Cs2Sn2Cl5Br (Cmmm)

This crystal was modelled from Cs2Pb2Cl5Br (Cmmm; itself made from CsPbCl3 by substitution) by replacing Pb by Sn.

How was it computed?
The geometry is from PBEsol (GPAW, 550 eV cutoff) under symmetry constraints. Single-point runs followed with the hybrid HSE06@PBE (GPAW).

Computing times, on virtual CPUs of a shared server
Method | k-points | One run
PBEsol (GPAW) | 3×3×4 | 3.1 min on 2 CPUs
r2SCAN (VASP) | 3×3×4 | not given
HSE06@PBE (GPAW) | 2×2×3 | 1.9 min on 4 CPUs
One run is the wall time to compute the 10-atom cell from scratch, at fixed geometry with those k-points, plus any analysis of its bands, orbitals and charges, which differs between methods.

A machine-learned potential finds that this structure, once disturbed, distorts and gains at least 11 meV per atom. The formation energy's elemental references include the Br2 molecule.

Where are the atoms?
The crystal is orthorhombic (Cmmm). Its primitive cell in JSON:
{"lattice_angstrom": [[5.6533, 5.5049, 0.0], [5.6533, -5.5049, 0.0], [0.0, 0.0, -5.506]], "species": ["Cl", "Cl", "Cl", "Cl", "Cl", "Br", "Cs", "Cs", "Sn", "Sn"], "fractional": [[0.0, 0.0, 0.5], [0.5, 0.0, 0.5], [0.2322, 0.2322, 0.0], [0.0, 0.5, 0.5], [0.7678, 0.7678, 0.0], [0.5, 0.5, 0.5], [0.2404, 0.7596, 0.0], [0.7596, 0.2404, 0.0], [0.2441, 0.2441, 0.5], [0.7559, 0.7559, 0.5]]}

What does the calculation predict?
Property | Method and value
Band gap (eV) | PBEsol gives 0.43, HSE06@PBE gives 0.99
Formation energy (eV/atom) | PBEsol gives −1.476
Volume per atom (Å³) | PBEsol gives 34.27

In PBEsol the gap is direct; the valence edge is mainly Sn s and Cl p; the conduction edge is mainly Sn p.

What is known of its stability?
At 0 K, the machine-learned potential PET-OMAD-S finds it unstable, with imaginary vibration at the zone centre (down to 30i cm⁻¹).